Computed properties of MgGa2SeSTe2 (P1)

MgGa2SeSTe2 was built from MgGa2Se2Te2 (P1) by replacing 50% of the Se by S in an ordered pattern.

Structure relaxed by r2SCAN in the program VASP. Also run on that structure: the hybrid HSE06 (VASP). Relaxed separately: PBEsol (VASP).

Computing times, on virtual CPUs of a shared AMD EPYC server
Method | k-points | One run
r2SCAN (VASP) | 5×5×4 | not given
r2SCAN (GPAW) | 5×5×4 | 3.1 min on 6 CPUs
PBEsol (VASP) | 5×5×4 | not given
GLLB-SC (GPAW) | 5×5×4 | 2.1 min on 2 CPUs
TASK (GPAW) | 5×5×4 | 2.6 min on 4 CPUs
HSE12s (VASP) | 3×3×3 | not given
HSE06 (VASP) | 3×3×3 | not given
One run is the wall time to compute the 7-atom cell from scratch, at fixed geometry with those k-points, plus any analysis of its bands, orbitals and charges, which differs between methods.

Spin-orbit coupling is left out of the properties listed below, though the crystal holds Te. The formation energy's elemental references include the S8 molecule.

The crystal is triclinic (P1). Its primitive cell in extended XYZ format, in Å:
7
Lattice="5.8679 0.0207 0.0294 0.0085 6.0183 0.0092 -2.8467 -2.8571 5.5734" pbc="T T T"
Mg 0.044 5.975 0.071
Ga 0.208 3.267 2.772
Ga 0.062 0.432 5.589
S 1.555 4.561 1.406
Se 1.518 1.735 4.141
Te -1.391 -1.103 4.03
Te 4.321 1.757 1.588

Mg has 1 S at 2.46, 1 Se at 2.59 and 2 Te at 2.80 to 2.81 Å; Ga has 1 S at 2.31 to 2.32, 1 Se at 2.43 to 2.44 and 2 Te at 2.61 to 2.63 Å.

Property | Method and value
Band gap (eV) | r2SCAN gives 2.13, HSE06 gives 2.52, PBEsol gives 1.61
Formation energy (eV/atom) | r2SCAN gives −0.779, PBEsol gives −0.616
Volume per atom (Å³) | r2SCAN gives 28.21, PBEsol gives 27.40
Bulk modulus (GPa) | r2SCAN gives 35, PBEsol gives 32
Harmonic-mean electron mass (m_e) | r2SCAN gives 0.222, PBEsol gives 0.178
Harmonic-mean hole mass (m_e) | r2SCAN gives 0.80

In r2SCAN the gap is nearly direct; the valence edge is mainly Te p.

At 0 K, PBEsol finds no imaginary vibration at the zone centre.